Relaxed structures: Ba2LiOsO6

In Ba2LiOsO6, one Os atom in 4 was replaced by Sb, W or Bi. All runs used one cell of 40 atoms, in which the atoms and the lattice relaxed.

Ba2LiOsO6 (Fm-3m), relaxed in LDA (VASP):
{"group": "Fm-3m", "cell": {"a": 7.979}, "sites": [["Ba", "8c", 0.25, 0.25, 0.25], ["Li", "4b", 0, 0, 0.5], ["O", "24e", 0, 0, 0.2369], ["Os", "4a", 0, 0, 0]]}

Sb substituting for Os in Ba2LiOsO6 (Fm-3m), 1 in 4, relaxed in LDA (VASP):
{"group": "Pm-3m", "cell": {"a": 8.022}, "sites": [["Ba", "8g", 0.2445, 0.2445, 0.2445], ["Li", "1b", 0.5, 0.5, 0.5], ["Li", "3d", 0, 0, 0.5], ["O", "6e", 0, 0, 0.2489], ["O", "6f", 0.2338, 0.5, 0.5], ["O", "12h", 0, 0.267, 0.5], ["Os", "3c", 0, 0.5, 0.5], ["Sb", "1a", 0, 0, 0]]}

W substituting for Os in Ba2LiOsO6 (Fm-3m), 1 in 4, relaxed in LDA (VASP):
{"group": "Pm-3m", "cell": {"a": 7.999}, "sites": [["Ba", "8g", 0.2472, 0.2472, 0.2472], ["Li", "1b", 0.5, 0.5, 0.5], ["Li", "3d", 0, 0, 0.5], ["O", "6e", 0, 0, 0.2408], ["O", "6f", 0.2357, 0.5, 0.5], ["O", "12h", 0, 0.2653, 0.5], ["Os", "3c", 0, 0.5, 0.5], ["W", "1a", 0, 0, 0]]}

Bi substituting for Os in Ba2LiOsO6 (Fm-3m), 1 in 4, relaxed in LDA (VASP):
{"group": "Pm-3m", "cell": {"a": 8.057}, "sites": [["Ba", "8g", 0.2458, 0.2458, 0.2458], ["Bi", "1a", 0, 0, 0], ["Li", "1b", 0.5, 0.5, 0.5], ["Li", "3d", 0, 0, 0.5], ["O", "6e", 0, 0, 0.259], ["O", "6f", 0.2334, 0.5, 0.5], ["O", "12h", 0, 0.2683, 0.5], ["Os", "3c", 0, 0.5, 0.5]]}
